Relaxed structures: Ag2CuAl

In Ag2CuAl at 16 GPa, every Al atom was replaced by Ti, Ni, Ga or In. Each began in the structure of Ag2CuAl, and the atoms and the lattice relaxed at 16 GPa within its symmetry.

Ag2CuTi (P4/mmm), at 16 GPa, spin-polarized, relaxed in PBEsol (VASP):
{"group": "P4/mmm", "cell": {"a": 3.758, "c": 4.009}, "sites": [["Ag", "2e", 0, 0.5, 0.5], ["Cu", "1c", 0.5, 0.5, 0], ["Ti", "1a", 0, 0, 0]]}

Ag2CuNi (P4/mmm), at 16 GPa, relaxed in PBEsol (VASP):
{"group": "P4/mmm", "cell": {"a": 3.767, "c": 3.552}, "sites": [["Ag", "2e", 0, 0.5, 0.5], ["Cu", "1c", 0.5, 0.5, 0], ["Ni", "1a", 0, 0, 0]]}

Ag2CuGa (P4/mmm), at 16 GPa, relaxed in PBEsol (VASP) (doubtful):
{"group": "P4/mmm", "cell": {"a": 3.817, "c": 3.717}, "sites": [["Ag", "2e", 0, 0.5, 0.5], ["Cu", "1c", 0.5, 0.5, 0], ["Ga", "1a", 0, 0, 0]]}

Ag2CuIn (P4/mmm), at 16 GPa, relaxed in PBEsol (VASP):
{"group": "P4/mmm", "cell": {"a": 3.845, "c": 3.996}, "sites": [["Ag", "2e", 0, 0.5, 0.5], ["Cu", "1c", 0.5, 0.5, 0], ["In", "1a", 0, 0, 0]]}
